Relaxed structures: BaAu3Ni2

In BaAu3Ni2, every Ba atom was replaced by Ca or Sr. Each began in the structure of BaAu3Ni2, and the atoms and the lattice relaxed within its symmetry.

BaAu3Ni2 (P6/mmm), relaxed in r2SCAN (our DFT code):
{"group": "P6/mmm", "cell": {"a": 5.678, "c": 4.1}, "sites": [["Au", "3g", 0, 0.5, 0.5], ["Ba", "1a", 0, 0, 0], ["Ni", "2c", "1/3", "2/3", 0]]}

BaAu3Ni2 (P6/mmm), relaxed in AM05 (VASP):
{"group": "P6/mmm", "cell": {"a": 5.578, "c": 4.113}, "sites": [["Au", "3g", 0, 0.5, 0.5], ["Ba", "1a", 0, 0, 0], ["Ni", "2c", "1/3", "2/3", 0]]}

BaAu3Ni2 (P6/mmm), relaxed in MS1 (VASP):
{"group": "P6/mmm", "cell": {"a": 5.631, "c": 4.075}, "sites": [["Au", "3g", 0, 0.5, 0.5], ["Ba", "1a", 0, 0, 0], ["Ni", "2c", "1/3", "2/3", 0]]}

BaAu3Ni2 (P6/mmm), relaxed in r2SCAN+rVV10 (our DFT code):
{"group": "P6/mmm", "cell": {"a": 5.637, "c": 4.088}, "sites": [["Au", "3g", 0, 0.5, 0.5], ["Ba", "1a", 0, 0, 0], ["Ni", "2c", "1/3", "2/3", 0]]}

BaAu3Ni2 (P6/mmm), relaxed in vdW-DF-cx (SIESTA):
{"group": "P6/mmm", "cell": {"a": 5.655, "c": 4.115}, "sites": [["Au", "3g", 0, 0.5, 0.5], ["Ba", "1a", 0, 0, 0], ["Ni", "2c", "1/3", "2/3", 0]]}

CaAu3Ni2 (P6/mmm), spin-polarized, unstable to distortion according to a learned potential, relaxed in PBEsol (our DFT code):
{"group": "P6/mmm", "cell": {"a": 5.429, "c": 4.098}, "sites": [["Au", "3g", 0, 0.5, 0.5], ["Ca", "1a", 0, 0, 0], ["Ni", "2c", "1/3", "2/3", 0]]}

CaAu3Ni2 (P6/mmm), spin-polarized, unstable to distortion according to a learned potential, relaxed in r2SCAN+rVV10 (our DFT code):
{"group": "P6/mmm", "cell": {"a": 5.454, "c": 4.086}, "sites": [["Au", "3g", 0, 0.5, 0.5], ["Ca", "1a", 0, 0, 0], ["Ni", "2c", "1/3", "2/3", 0]]}

CaAu3Ni2 (P6/mmm), spin-polarized, unstable to distortion according to a learned potential, relaxed in vdW-DF-cx (SIESTA):
{"group": "P6/mmm", "cell": {"a": 5.482, "c": 4.119}, "sites": [["Au", "3g", 0, 0.5, 0.5], ["Ca", "1a", 0, 0, 0], ["Ni", "2c", "1/3", "2/3", 0]]}

SrAu3Ni2 (P6/mmm), spin-polarized, relaxed in PBEsol (our DFT code):
{"group": "P6/mmm", "cell": {"a": 5.509, "c": 4.094}, "sites": [["Au", "3g", 0, 0.5, 0.5], ["Ni", "2c", "1/3", "2/3", 0], ["Sr", "1a", 0, 0, 0]]}

SrAu3Ni2 (P6/mmm), spin-polarized, relaxed in AM05 (VASP):
{"group": "P6/mmm", "cell": {"a": 5.503, "c": 4.098}, "sites": [["Au", "3g", 0, 0.5, 0.5], ["Ni", "2c", "1/3", "2/3", 0], ["Sr", "1a", 0, 0, 0]]}

SrAu3Ni2 (P6/mmm), spin-polarized, relaxed in MS1 (VASP):
{"group": "P6/mmm", "cell": {"a": 5.53, "c": 4.082}, "sites": [["Au", "3g", 0, 0.5, 0.5], ["Ni", "2c", "1/3", "2/3", 0], ["Sr", "1a", 0, 0, 0]]}

SrAu3Ni2 (P6/mmm), spin-polarized, relaxed in r2SCAN+rVV10 (our DFT code):
{"group": "P6/mmm", "cell": {"a": 5.54, "c": 4.082}, "sites": [["Au", "3g", 0, 0.5, 0.5], ["Ni", "2c", "1/3", "2/3", 0], ["Sr", "1a", 0, 0, 0]]}

SrAu3Ni2 (P6/mmm), spin-polarized, relaxed in HSE06 (our DFT code):
{"group": "P6/mmm", "cell": {"a": 5.569, "c": 4.185}, "sites": [["Au", "3g", 0, 0.5, 0.5], ["Ni", "2c", "1/3", "2/3", 0], ["Sr", "1a", 0, 0, 0]]}

SrAu3Ni2 (P6/mmm), spin-polarized, relaxed in vdW-DF-cx (SIESTA):
{"group": "P6/mmm", "cell": {"a": 5.572, "c": 4.106}, "sites": [["Au", "3g", 0, 0.5, 0.5], ["Ni", "2c", "1/3", "2/3", 0], ["Sr", "1a", 0, 0, 0]]}

CaAu3Ni2 (P6/mmm), held on the lattice of BaAu3Ni2, spin-polarized, relaxed in r2SCAN (our DFT code):
{"group": "P6/mmm", "cell": {"a": 5.677, "c": 4.1}, "sites": [["Au", "3g", 0, 0.5, 0.5], ["Ca", "1a", 0, 0, 0], ["Ni", "2c", "1/3", "2/3", 0]]}

CaAu3Ni2 (P6/mmm), held on the lattice of BaAu3Ni2, spin-polarized, relaxed in PBEsol (our DFT code):
{"group": "P6/mmm", "cell": {"a": 5.589, "c": 4.105}, "sites": [["Au", "3g", 0, 0.5, 0.5], ["Ca", "1a", 0, 0, 0], ["Ni", "2c", "1/3", "2/3", 0]]}

CaAu3Ni2 (P6/mmm), held on the lattice of BaAu3Ni2, spin-polarized, relaxed in r2SCAN+rVV10 (our DFT code):
{"group": "P6/mmm", "cell": {"a": 5.636, "c": 4.089}, "sites": [["Au", "3g", 0, 0.5, 0.5], ["Ca", "1a", 0, 0, 0], ["Ni", "2c", "1/3", "2/3", 0]]}

CaAu3Ni2 (P6/mmm), held on the lattice of BaAu3Ni2, spin-polarized, relaxed in vdW-DF-cx (SIESTA):
{"group": "P6/mmm", "cell": {"a": 5.655, "c": 4.114}, "sites": [["Au", "3g", 0, 0.5, 0.5], ["Ca", "1a", 0, 0, 0], ["Ni", "2c", "1/3", "2/3", 0]]}
